Computed properties of WTiSn2S8 (C2/m)

The starting structure is that of SnS2 (Fd-3m), with 1/4 of the Sn replaced by W and 1/4 of the Sn replaced by Ti in one ordered arrangement.

Method
The geometry is from r2SCAN (VASP, 450 eV cutoff) under symmetry constraints. Single-point runs followed with the hybrid HSE06 (VASP). Values from PBEsol (GPAW) and the machine-learned potential PET-OMAD-S follow a separate relaxation.

Computing times, on virtual CPUs of a shared Intel Xeon server
Method | k-points | One run
r2SCAN (VASP) | 6×6×6 | not given
r2SCAN (GPAW) | 6×6×6 | 8.6 min on 8 CPUs
PBEsol (GPAW) | 6×6×6 | 3.3 min on 8 CPUs
r2SCAN-L (VASP) | 6×6×6 | not given
HSE06 (VASP) | 6×6×6 | not given
PET-OMAD-S | n/a | under 1 s on 1 CPU
One run is the wall time to compute the 12-atom cell from scratch, at fixed geometry with those k-points, plus any analysis of its bands, orbitals and charges, which differs between methods. HSE06 (VASP) takes its exact exchange from every second k-point along each axis.

The formation energy's elemental references include the S8 molecule. HSE06 tends to make a metal's bands too wide and its moments too large, so a GGA is often nearer to measurement. The density of states is a broadened average over interpolated bands, and can be 20% or more from the value at the Fermi level itself.

Properties
Property | r2SCAN | HSE06 | PBEsol | PET-OMAD-S
Formation energy (eV/atom) | −0.707 | n/a | −0.649 | −0.654
Volume per atom (Å³) | 22.44 | n/a | 21.63 | 21.72
Bulk modulus (GPa) | n/a | n/a | n/a | 35
Density of states within 0.4 eV of E_F (states/eV per atom) | 0.39 | 0.29 | 0.43 | n/a

It has no band gap in r2SCAN, and the states at the Fermi level are mainly W d and S p. It has none in HSE06 either.

Stability
At 0 K, PET-OMAD-S finds no imaginary vibration in a supercell of 24 atoms.

Structure
{"space_group": "C2/m (No. 12)", "abc_angstrom": [12.492, 7.458, 6.916], "angles": [90, 123.3, 90], "sites": [["S", "4i", 0.2333, 0, 0.7438], ["S", "8j", 0.0013, 0.2316, 0.2463], ["S", "4i", 0.2298, 0, 0.2202], ["Ti", "2c", 0, 0, 0.5], ["Sn", "4f", 0.25, 0.25, 0.5], ["W", "2a", 0, 0, 0]]}